Relaxed structures: BaSn2O3

In BaSn2O3 at 2 GPa, every Sn atom was replaced by Ge or Pb. Each began in the structure of BaSn2O3, and the atoms and the lattice relaxed at 2 GPa within its symmetry.

BaSn2O3 (C2/c), at 2 GPa, relaxed in r2SCAN (VASP):
{"group": "C2/c", "cell": {"a": 5.601, "b": 10.709, "c": 8.019, "beta": 91.59}, "sites": [["Ba", "4e", 0, 0.013, 0.75], ["O", "4e", 0, 0.3763, 0.25], ["O", "8f", 0.1337, 0.1419, 0.0212], ["Sn", "8f", 0.0017, 0.325, 0.0029]]}

BaSn2O3 (C2/c), at 2 GPa, relaxed in PBEsol (GPAW):
{"group": "C2/c", "cell": {"a": 5.536, "b": 10.673, "c": 7.949, "beta": 91.91}, "sites": [["Ba", "4e", 0, 0.0142, 0.75], ["O", "4e", 0, 0.3816, 0.25], ["O", "8f", 0.1321, 0.1424, 0.0234], ["Sn", "8f", 0.0003, 0.3259, 0.4984]]}

BaSn2O3 (C2/c), at 2 GPa, relaxed in MS1 (VASP):
{"group": "C2/c", "cell": {"a": 5.618, "b": 10.747, "c": 8.044, "beta": 91.45}, "sites": [["Ba", "4e", 0, 0.0124, 0.75], ["O", "4e", 0, 0.3776, 0.25], ["O", "8f", 0.1324, 0.142, 0.021], ["Sn", "8f", 0.0029, 0.3253, 0.0036]]}

BaGe2O3 (C2/c), at 2 GPa, relaxed in r2SCAN (VASP) (doubtful: two programs disagree under PBEsol):
{"group": "C2/c", "cell": {"a": 5.234, "b": 10.489, "c": 7.901, "beta": 91.18}, "sites": [["Ba", "4e", 0, 0.0195, 0.75], ["Ge", "8f", 0.0079, 0.3146, 0.4811], ["O", "4e", 0, 0.3581, 0.25], ["O", "8f", 0.1398, 0.1464, 0.4763]]}

BaGe2O3 (C2/c), at 2 GPa, relaxed in PBEsol (GPAW) (doubtful: two programs disagree under PBEsol):
{"group": "C2/c", "cell": {"a": 5.17, "b": 10.506, "c": 7.864, "beta": 90.17}, "sites": [["Ba", "4e", 0, 0.0194, 0.75], ["Ge", "8f", 0.0025, 0.3136, 0.0171], ["O", "4e", 0, 0.3625, 0.25], ["O", "8f", 0.141, 0.1454, 0.0262]]}

BaPb2O3 (C2/c), at 2 GPa, relaxed in r2SCAN (VASP):
{"group": "C2/c", "cell": {"a": 5.676, "b": 11.06, "c": 7.946, "beta": 92.42}, "sites": [["Ba", "4e", 0, 0.0172, 0.75], ["O", "4e", 0, 0.4039, 0.25], ["O", "8f", 0.1194, 0.1408, 0.0286], ["Pb", "8f", 0.0015, 0.3324, 0.5093]]}

BaPb2O3 (C2/c), at 2 GPa, relaxed in PBEsol (GPAW):
{"group": "C2/c", "cell": {"a": 5.611, "b": 11.011, "c": 7.886, "beta": 92.64}, "sites": [["Ba", "4e", 0, 0.0177, 0.75], ["O", "4e", 0, 0.4065, 0.25], ["O", "8f", 0.1186, 0.1414, 0.0296], ["Pb", "8f", 0.0033, 0.3326, 0.5096]]}

BaPb2O3 (C2/c), at 2 GPa, relaxed in MS1 (VASP):
{"group": "C2/c", "cell": {"a": 5.704, "b": 11.128, "c": 7.95, "beta": 92.31}, "sites": [["Ba", "4e", 0, 0.0167, 0.75], ["O", "4e", 0, 0.4053, 0.25], ["O", "8f", 0.1203, 0.1399, 0.029], ["Pb", "8f", 0.0013, 0.331, 0.5081]]}
